Relaxed structures: Yb2O2Se

In Yb2O2Se, every Yb atom was replaced by Sc, Ce or Dy. Each began in the structure of Yb2O2Se, and the atoms and the lattice relaxed within its symmetry.

Yb2O2Se (P-3m1), relaxed in PBEsol (our DFT code) (doubtful):
{"group": "P-3m1", "cell": {"a": 3.713, "c": 6.865}, "sites": [["O", "2d", "1/3", "2/3", 0.6279], ["Se", "1a", 0, 0, 0], ["Yb", "2d", "1/3", "2/3", 0.2987]]}

Yb2O2Se (P-3m1), relaxed in GAM (VASP):
{"group": "P-3m1", "cell": {"a": 3.79, "c": 6.783}, "sites": [["O", "2d", "1/3", "2/3", 0.6251], ["Se", "1a", 0, 0, 0], ["Yb", "2d", "1/3", "2/3", 0.2934]]}

Yb2O2Se (P-3m1), relaxed in r2SCAN (our DFT code):
{"group": "P-3m1", "cell": {"a": 3.743, "c": 6.911}, "sites": [["O", "2d", "1/3", "2/3", 0.6274], ["Se", "1a", 0, 0, 0], ["Yb", "2d", "1/3", "2/3", 0.2989]]}

Sc2O2Se (P-3m1), relaxed in GAM (VASP):
{"group": "P-3m1", "cell": {"a": 3.625, "c": 6.567}, "sites": [["O", "2d", "1/3", "2/3", 0.6261], ["Sc", "2d", "1/3", "2/3", 0.2975], ["Se", "1a", 0, 0, 0]]}

Ce2O2Se (P-3m1), spin-polarized, relaxed in r2SCAN (our DFT code):
{"group": "P-3m1", "cell": {"a": 4.005, "c": 7.093}, "sites": [["Ce", "2d", "1/3", "2/3", 0.2903], ["O", "2d", "1/3", "2/3", 0.6211], ["Se", "1a", 0, 0, 0]]}

Dy2O2Se (P-3m1), spin-polarized, relaxed in r2SCAN (our DFT code):
{"group": "P-3m1", "cell": {"a": 3.83, "c": 6.833}, "sites": [["Dy", "2d", "1/3", "2/3", 0.2924], ["O", "2d", "1/3", "2/3", 0.6251], ["Se", "1a", 0, 0, 0]]}

Ce2O2Se (P-3m1), held on the lattice of Yb2O2Se, relaxed in PBEsol (our DFT code):
{"group": "P-3m1", "cell": {"a": 3.713, "c": 6.865}, "sites": [["Ce", "2d", "1/3", "2/3", 0.2801], ["O", "2d", "1/3", "2/3", 0.6199], ["Se", "1a", 0, 0, 0]]}

Ce2O2Se (P-3m1), held on the lattice of Yb2O2Se, relaxed in r2SCAN (our DFT code):
{"group": "P-3m1", "cell": {"a": 3.743, "c": 6.911}, "sites": [["Ce", "2d", "1/3", "2/3", 0.2807], ["O", "2d", "1/3", "2/3", 0.6209], ["Se", "1a", 0, 0, 0]]}
